Relaxed structures: Hf2TiSiO8

Biaxial strain was applied to Hf2TiSiO8 in the (001) plane. Positive strain is tensile. The atoms and the rest of the lattice relaxed, so that the only stress is the imposed one.

Hf2TiSiO8 (I-4m2), -1% biaxial strain in the (001) plane, relaxed in LDA (GPAW):
{"group": "I-4m2", "cell": {"a": 6.551, "c": 6.152}, "sites": [["Hf", "2a", 0, 0, 0], ["Hf", "2c", 0, 0.5, 0.25], ["O", "8i", 0, 0.1848, 0.3213], ["O", "8i", 0, 0.3074, 0.9519], ["Si", "2b", 0, 0, 0.5], ["Ti", "2d", 0, 0.5, 0.75]]}

Hf2TiSiO8 (I-4m2), +1% biaxial strain in the (001) plane, relaxed in LDA (GPAW):
{"group": "I-4m2", "cell": {"a": 6.684, "c": 6.071}, "sites": [["Hf", "2a", 0, 0, 0], ["Hf", "2c", 0, 0.5, 0.25], ["O", "8i", 0, 0.1836, 0.3206], ["O", "8i", 0, 0.3073, 0.9518], ["Si", "2b", 0, 0, 0.5], ["Ti", "2d", 0, 0.5, 0.75]]}

Hf2TiSiO8 (I-4m2), +2% biaxial strain in the (001) plane, relaxed in LDA (GPAW):
{"group": "I-4m2", "cell": {"a": 6.75, "c": 6.036}, "sites": [["Hf", "2a", 0, 0, 0], ["Hf", "2c", 0, 0.5, 0.25], ["O", "8i", 0, 0.1828, 0.3202], ["O", "8i", 0, 0.3075, 0.9518], ["Si", "2b", 0, 0, 0.5], ["Ti", "2d", 0, 0.5, 0.75]]}

Hf2TiSiO8 (I-4m2), +2% biaxial strain in the (001) plane, other dimensions held, relaxed in LDA (GPAW):
{"group": "I-4m2", "cell": {"a": 6.75, "c": 6.11}, "sites": [["Hf", "2a", 0, 0, 0], ["Hf", "2c", 0, 0.5, 0.25], ["O", "8i", 0, 0.1825, 0.3203], ["O", "8i", 0, 0.3079, 0.9519], ["Si", "2b", 0, 0, 0.5], ["Ti", "2d", 0, 0.5, 0.75]]}
